Al5GaN4P2 (P31m)

Al5GaN4P2 was built from In5GaN4As2 (P31m; itself made from InN by substitution) by replacing In by Al, then replacing As by P.

The geometry is from PBEsol (VASP, 520 eV cutoff) under symmetry constraints. Single-point runs followed with the hybrid HSE06@PBE (GPAW). Values from the machine-learned potential PET-OMat-S follow a separate relaxation.

Computing times, on virtual CPUs of a shared server
Method | k-points | One run
PBEsol (VASP) | 5×5×4 | not given
r2SCAN (VASP) | 5×5×4 | not given
HSE06@PBE (GPAW) | 3×3×3 | 1.9 min on 2 CPUs
PET-OMat-S | n/a | under 1 s on 1 CPU
One run is the wall time to compute the 12-atom cell from scratch, at fixed geometry with those k-points, plus any analysis of its bands, orbitals and charges, which differs between methods.

The formation energy's elemental references include orthorhombic P. The hardness isn't simulated, but is estimated as 0.151 times the shear modulus, by Teter's empirical rule. In tests on known covalent crystals, that was typically within 20% of the measured hardness, and at times 50% off. It leaves out the hardening of real samples by alloying, dopants and other defects.

The crystal is trigonal (P31m). Its primitive cell in POSCAR format:
Al5GaN4P2
1.0
5.8367 0 0
-2.9184 5.0548 0
0 0 5.4631
N Ga P Al
4 1 2 5
Direct
0 0.6756 0.122
0.6756 0 0.122
0.3244 0.3244 0.122
0 0 0.6058
0 0 0.9733
0.6667 0.3333 0.6286
0.3333 0.6667 0.6286
0 0.7089 0.468
0.6667 0.3333 0.0569
0.7089 0 0.468
0.3333 0.6667 0.0569
0.2911 0.2911 0.468

Property | PBEsol | HSE06@PBE | PET-OMat-S
Band gap (eV) | 0.92 | 1.86 | n/a
Formation energy (eV/atom) | −0.838 | n/a | −0.815
Volume per atom (Å³) | 13.43 | n/a | 13.73
Bulk modulus (GPa) | 139 | n/a | 130
Vickers hardness estimate (GPa) | 11.2 | n/a | 11.5

In PBEsol the gap is indirect; the valence edge is mainly P p; the conduction edge is mainly N s, Al s and Ga s.

At 0 K, PBEsol finds no imaginary vibration at the zone centre.